Monoclinic LuScIn2N4 from first principles

LuScIn2N4 was modelled from YScAl2N4 (Cm; itself made from ScN by substitution) by replacing Al by In, then replacing Y by Lu.

Method
r2SCAN: meta-GGA DFT (VASP), gave the structure
PBE: plane-wave DFT (VASP), relaxed for itself
PET-OMAD-S: machine-learned potential, relaxed for itself

Computing times, on virtual CPUs of a shared server
Method | k-points | One run
r2SCAN (VASP) | 8×8×5 | not given
r2SCAN (GPAW) | 8×8×5 | 13 min on 8 CPUs
PBE (VASP) | 8×8×5 | not given
LAK (VASP) | 8×8×5 | not given
PET-OMAD-S | n/a | under 1 s on 1 CPU
One run is the wall time to compute the 8-atom cell from scratch, at fixed geometry with those k-points, plus any analysis of its bands, orbitals and charges, which differs between methods.

Structure
The crystal is monoclinic, Cm (No. 8), with a = 10.915 Å, b = 3.301 Å, c = 5.672 Å, β = 99.4°. Its sites are N 2a (0.8739, 0, 0.618), 2a (0.3710, 0, 0.129), 2a (0.6260, 0, 0.881), 2a (0.1295, 0, 0.371); In 2a (0.5009, 0, 0.497), 2a (0.2482, 0, 0.751); Sc 2a (0.7517, 0, 0.257); Lu 2a (0.9988, 0, 0.997). Lu has 6 N at 2.32 to 2.36 Å; Sc has 6 N at 2.25 to 2.34 Å; In has 6 N at 2.32 to 2.38 Å.

Stability
At 0 K, PBE finds no imaginary vibration at the zone centre.

Properties
Property | Method and value
Band gap (eV) | r2SCAN gives 1.69, PBE gives 1.10
Formation energy (eV/atom) | r2SCAN gives −1.024, PBE gives −0.732, PET-OMAD-S gives −0.824
Volume per atom (Å³) | r2SCAN gives 12.60, PBE gives 12.86, PET-OMAD-S gives 12.28
Bulk modulus (GPa) | PET-OMAD-S gives 187
Harmonic-mean electron mass (m_e) | r2SCAN gives 0.176, PBE gives 0.139
Highest TO phonon at Γ (cm⁻¹) | PBE gives 559, PET-OMAD-S gives 557

In r2SCAN the gap is nearly direct; the valence edge is mainly N p; the conduction edge is mainly In s and N s.